Relaxed structures: ScSe

The outermost plane of Sc on both faces of a (001) film of ScSe was replaced by Mn, In or Pb. The film has 6 atoms in its cell. They relaxed, at the in-plane lattice that an earlier step gave it.

A (001) film of ScSe, about 8 Å thick, relaxed in PBEsol (GPAW):
6
Lattice="3.8132 0 0 0 3.8132 0 0 0 18.3925" pbc="T T F"
Se 1.907 1.907 6.3
Sc 0 0 6.694
Se 0 0 9.196
Sc 1.907 1.907 9.196
Sc 0 0 11.698
Se 1.907 1.907 12.092

A (001) film of ScSe, about 8 Å thick, with Mn for the outermost Sc, spin-polarized, relaxed in PBEsol (GPAW):
6
Lattice="3.8132 0 0 0 3.8132 0 0 0 18.7939" pbc="T T F"
Se 1.907 1.907 6.633
Mn 0 0 6.881
Se 0 0 9.397
Sc 1.907 1.907 9.397
Mn 0 0 11.912
Se 1.907 1.907 12.161

A (001) film of ScSe, about 8 Å thick, with In for the outermost Sc, relaxed in PBEsol (GPAW):
6
Lattice="3.8132 0 0 0 3.8132 0 0 0 18.7939" pbc="T T F"
In 0 0 5.795
Se 1.907 1.907 6.737
Se 0 0 9.397
Sc 1.907 1.907 9.397
Se 1.907 1.907 12.057
In 0 0 12.999

A (001) film of ScSe, about 8 Å thick, with Pb for the outermost Sc, relaxed in PBEsol (GPAW):
6
Lattice="3.8132 0 0 0 3.8132 0 0 0 18.7939" pbc="T T F"
Pb 0 0 5.532
Se 1.907 1.907 6.678
Se 0 0 9.397
Sc 1.907 1.907 9.397
Se 1.907 1.907 12.116
Pb 0 0 13.262
